Relaxed structures: Co3Si

The outermost plane of Co on both faces of a (100) film of Co3Si was replaced by Fe, Ni or Rh. The film has 16 atoms in its cell. They relaxed, at the in-plane lattice that an earlier step gave it.

A (100) film of Co3Si, about 8 Å thick, spin-polarized, relaxed in PBEsol:
16
Lattice="4.9286 0 0 0 4.2204 0 0 0 18.9316" pbc="T T F"
Co 1.245 1.409 6.517
Co 3.684 1.409 6.517
Co 0 3.524 6.519
Si 2.464 3.519 6.454
Si 0 0.733 8.457
Co 2.464 0.681 8.498
Co 1.243 2.814 8.461
Co 3.686 2.814 8.461
Co 0 3.539 10.433
Co 1.221 1.407 10.47
Co 3.707 1.407 10.47
Si 2.464 3.488 10.474
Co 2.464 0.696 12.413
Co 1.219 2.812 12.414
Co 3.709 2.812 12.414
Si 0 0.701 12.477

A (100) film of Co3Si, about 8 Å thick, spin-polarized, relaxed in r2SCAN (doubtful):
16
Lattice="4.9286 0 0 0 4.2204 0 0 0 18.9316" pbc="T T F"
Si 2.464 3.537 6.332
Co 0 3.502 6.423
Co 1.261 1.425 6.461
Co 3.668 1.425 6.461
Si 0 0.705 8.366
Co 2.464 0.624 8.533
Co 1.254 2.784 8.453
Co 3.675 2.784 8.453
Co 0 3.596 10.399
Co 1.21 1.436 10.479
Co 3.718 1.436 10.479
Si 2.464 3.516 10.566
Co 2.464 0.718 12.509
Co 1.204 2.795 12.47
Co 3.725 2.795 12.47
Si 0 0.684 12.599

A (100) film of Co3Si, about 8 Å thick, with Fe for the outermost Co, spin-polarized, relaxed in PBEsol:
16
Lattice="4.9286 0 0 0 4.2204 0 0 0 19.024" pbc="T T F"
Fe 0 2.702 6.312
Si 2.464 2.691 6.33
Fe 1.226 0.585 6.631
Fe 3.703 0.585 6.631
Co 1.226 2.802 8.347
Co 3.702 2.802 8.347
Co 2.464 0.741 8.671
Si 0 0.797 8.679
Si 2.464 3.423 10.345
Co 0 3.479 10.353
Co 1.238 1.419 10.677
Co 3.691 1.419 10.677
Fe 1.239 3.635 12.393
Fe 3.69 3.635 12.393
Si 0 1.53 12.694
Fe 2.464 1.519 12.712

A (100) film of Co3Si, about 8 Å thick, with Fe for the outermost Co, spin-polarized, relaxed in r2SCAN (doubtful):
16
Lattice="4.9286 0 0 0 4.2204 0 0 0 19.024" pbc="T T F"
Fe 0 3.166 5.965
Si 2.464 3.166 6.045
Fe 1.216 1.057 6.628
Fe 3.712 1.057 6.628
Co 1.204 3.167 8.105
Co 3.724 3.167 8.105
Co 2.464 1.05 8.799
Si 0 1.06 8.849
Co 0 3.171 10.225
Si 2.464 3.16 10.175
Co 1.26 1.054 10.919
Co 3.669 1.054 10.919
Fe 1.248 3.164 12.396
Fe 3.68 3.164 12.396
Si 0 1.054 12.979
Fe 2.464 1.055 13.059

A (100) film of Co3Si, about 8 Å thick, with Ni for the outermost Co, spin-polarized, relaxed in PBEsol:
16
Lattice="4.9286 0 0 0 4.2204 0 0 0 19.024" pbc="T T F"
Ni 0 3.45 6.522
Ni 1.239 1.316 6.552
Ni 3.689 1.316 6.552
Si 2.464 3.442 6.575
Si 0 0.733 8.523
Co 1.219 2.81 8.513
Co 3.71 2.81 8.513
Co 2.464 0.702 8.565
Co 1.245 1.41 10.511
Co 3.683 1.41 10.511
Co 0 3.519 10.459
Si 2.464 3.487 10.501
Si 0 0.779 12.449
Ni 2.464 0.771 12.502
Ni 1.225 2.904 12.472
Ni 3.703 2.904 12.472

A (100) film of Co3Si, about 8 Å thick, with Ni for the outermost Co, spin-polarized, relaxed in r2SCAN (doubtful):
16
Lattice="4.9286 0 0 0 4.2204 0 0 0 19.024" pbc="T T F"
Si 2.464 3.467 6.427
Ni 1.244 1.363 6.484
Ni 3.685 1.363 6.484
Ni 0 3.477 6.497
Si 0 0.756 8.409
Co 2.464 0.681 8.524
Co 1.245 2.842 8.518
Co 3.684 2.842 8.518
Co 1.22 1.379 10.506
Co 3.709 1.379 10.506
Co 0 3.54 10.5
Si 2.464 3.464 10.615
Ni 2.464 0.743 12.528
Ni 1.221 2.858 12.54
Ni 3.708 2.858 12.54
Si 0 0.753 12.597

A (100) film of Co3Si, about 8 Å thick, with Rh for the outermost Co, spin-polarized, relaxed in PBEsol:
16
Lattice="4.9286 0 0 0 4.2204 0 0 0 19.024" pbc="T T F"
Rh 1.246 1.348 6.412
Rh 3.682 1.348 6.412
Rh 0 3.464 6.424
Si 2.464 3.453 6.571
Co 2.464 0.727 8.512
Co 1.206 2.828 8.531
Co 3.722 2.828 8.531
Si 0 0.74 8.571
Co 1.258 1.392 10.493
Co 3.671 1.392 10.493
Co 0 3.493 10.512
Si 2.464 3.48 10.453
Si 0 0.768 12.453
Rh 2.464 0.756 12.6
Rh 1.218 2.872 12.612
Rh 3.711 2.872 12.612

A (100) film of Co3Si, about 8 Å thick, with Rh for the outermost Co, spin-polarized, relaxed in r2SCAN (doubtful):
16
Lattice="4.9286 0 0 0 4.2204 0 0 0 19.024" pbc="T T F"
Rh 0 3.432 6.341
Rh 1.246 1.322 6.378
Rh 3.682 1.322 6.378
Si 2.464 3.428 6.351
Si 0 0.761 8.431
Co 2.464 0.69 8.518
Co 1.249 2.863 8.517
Co 3.68 2.863 8.517
Co 1.215 1.357 10.507
Co 3.713 1.357 10.507
Co 0 3.53 10.506
Si 2.464 3.459 10.593
Rh 1.218 2.899 12.646
Rh 3.71 2.899 12.646
Si 0 0.793 12.673
Rh 2.464 0.788 12.683
